Relaxed structures: Ga2PAs

In Ga2PAs, one Ga atom in 14 (next to 3 As and 1 P) was replaced by Ge or Cd. All runs used one cell of 28 atoms, in which the atoms and the lattice relaxed.

Ge substituting for Ga (next to 3 As and 1 P) in Ga2PAs (R3m), 1 in 14, relaxed in PBE (VASP):
{"group": "R3", "cell": {"a": 10.571, "c": 19.577}, "sites": [["As", "3a", 0, 0, 0.4466], ["As", "9b", 0.0484, 0.2413, 0.1137], ["As", "9b", 0.1438, 0.7152, 0.4469], ["Ga", "3a", 0, 0, 0.574], ["Ga", "9b", 0.0476, 0.2376, 0.2417], ["Ga", "9b", 0.0485, 0.2366, 0.7348], ["Ga", "9b", 0.1418, 0.712, 0.0682], ["Ga", "9b", 0.142, 0.7151, 0.5743], ["Ge", "3a", 0, 0, 0.069], ["P", "3a", 0, 0, 0.9451], ["P", "9b", 0.0472, 0.2376, 0.6128], ["P", "9b", 0.1429, 0.7145, 0.9461]]}

Cd substituting for Ga (next to 3 As and 1 P) in Ga2PAs (R3m), 1 in 14, relaxed in PBE (VASP):
{"group": "R3", "cell": {"a": 10.538, "c": 19.717}, "sites": [["As", "3a", 0, 0, 0.4475], ["As", "9b", 0.0501, 0.2482, 0.1165], ["As", "9b", 0.1393, 0.7124, 0.4461], ["Cd", "3a", 0, 0, 0.0653], ["Ga", "3a", 0, 0, 0.5752], ["Ga", "9b", 0.0454, 0.2371, 0.736], ["Ga", "9b", 0.0491, 0.2414, 0.2416], ["Ga", "9b", 0.1425, 0.714, 0.5724], ["Ga", "9b", 0.1447, 0.7152, 0.0675], ["P", "3a", 0, 0, 0.9383], ["P", "9b", 0.0496, 0.2385, 0.6148], ["P", "9b", 0.1437, 0.7154, 0.9462]]}
